Ba3Cu6SiGe2 (C2/c)

This crystal was derived from BaCu2Si (R-3m) by replacing 66.7% of the Si by Ge in an ordered pattern, then rearranging the Ge and Si atoms into a pattern of space group C2/c.

The geometry is from r2SCAN (our DFT code, 500 eV cutoff) under symmetry constraints. Single-point runs followed with the hybrid HSE06 (our DFT code). Values from PBEsol (our DFT code) and the machine-learned potential PET-OMAD-S follow a separate relaxation.

Computing times, on virtual CPUs of a shared AMD EPYC server
Method | k-points | One run
r2SCAN (our DFT code) | 5×4×4 | 3.2 min on 2 CPUs
r2SCAN (VASP) | 5×4×4 | not given
PBEsol (our DFT code) | 5×4×4 | 2.3 min on 2 CPUs
HSE06 (our DFT code) | 5×4×4 | 2.6 min on 16 CPUs
HSEsol (our DFT code) | 5×4×4 | 2.5 min on 16 CPUs
PET-OMAD-S | n/a | under 1 s on 1 CPU
One run is the wall time to compute the 24-atom cell from scratch, at fixed geometry with those k-points, plus any analysis of its bands, orbitals and charges, which differs between methods.

HSE06 tends to make a metal's bands too wide and its moments too large, so a GGA is often nearer to measurement. The density of states is a broadened average over interpolated bands, and can be 20% or more from the value at the Fermi level itself. The k-mesh alone can make changes of about 3% in the density of states, so its trend here is hardly resolved.

data_Ba3Cu6SiGe2
_symmetry_space_group_name_H-M 'C2/c'
_symmetry_Int_Tables_number 15
_cell_length_a 11.542
_cell_length_b 12.719
_cell_length_c 7.284
_cell_angle_alpha 90
_cell_angle_beta 102.16
_cell_angle_gamma 90
loop_
_atom_site_label
_atom_site_fract_x
_atom_site_fract_y
_atom_site_fract_z
Ge1 0 0.2485 0.75
Ge2 0 0.4156 0.25
Si1 0 0.0822 0.25
Cu1 0.0307 0.5843 0.0936
Cu2 0.03 0.0803 0.5921
Cu3 0.0303 0.2454 0.0959
Ba1 0.2497 0.4166 0.0009
Ba2 0.25 0.75 0

At 0 K, PBEsol finds no imaginary vibration at the zone centre.

Formation energy (eV/atom): r2SCAN gives −0.285, PBEsol gives −0.271, PET-OMAD-S gives −0.257
Volume per atom (Å³): r2SCAN gives 21.78, PBEsol gives 21.12, PET-OMAD-S gives 21.23
Bulk modulus (GPa): PET-OMAD-S gives 55
Density of states within 0.4 eV of E_F (states/eV per atom): r2SCAN gives 0.40, HSE06 gives 0.32, PBEsol gives 0.45

It has no band gap in r2SCAN. It has none in HSE06 or HSEsol either.